Computed properties of CaPd2Al9 (P6/mmm)

CaPd2Al9 was derived from CaCo2Al9 (P6/mmm) by replacing Co by Pd.

We optimised the atoms and lattice with plane-wave PBE in VASP, keeping the symmetry. For comparison we relaxed it with the machine-learned potential SevenNet-l3i5.

Computing times, on virtual CPUs of a shared server
Method | k-points | One run
PBE (VASP) | 5×5×8 | 2.5 min on 1 CPU
SevenNet-l3i5 | n/a | under 1 s on 1 CPU
One run is the wall time to compute the 12-atom cell from scratch, at fixed geometry with those k-points, plus any analysis of its bands, orbitals and charges, which differs between methods.

A machine-learned potential finds that this structure, once disturbed, distorts and gains at least 7 meV per atom. The density of states is a broadened average over interpolated bands, and can be 20% or more from the value at the Fermi level itself.

The crystal is hexagonal, P6/mmm (No. 191), with a = 8.192 Å, c = 3.911 Å. Its sites are Al 3f (0, 1/2, 0), 6m (0.2019, 0.4037, 1/2); Ca 1a (0, 0, 0); Pd 2c (1/3, 2/3, 0).

At 0 K, SevenNet-l3i5 finds it unstable, with imaginary vibration in a supercell of 24 atoms (down to 53i cm⁻¹).

Formation energy (eV/atom): PBE gives −0.344, SevenNet-l3i5 gives −0.398
Volume per atom (Å³): PBE gives 18.94, SevenNet-l3i5 gives 18.70
Bulk modulus (GPa): SevenNet-l3i5 gives 70
Density of states within 0.4 eV of E_F (states/eV per atom): PBE gives 0.34

It has no band gap in PBE, and the states at the Fermi level are mainly Pd d, Al p and Al s.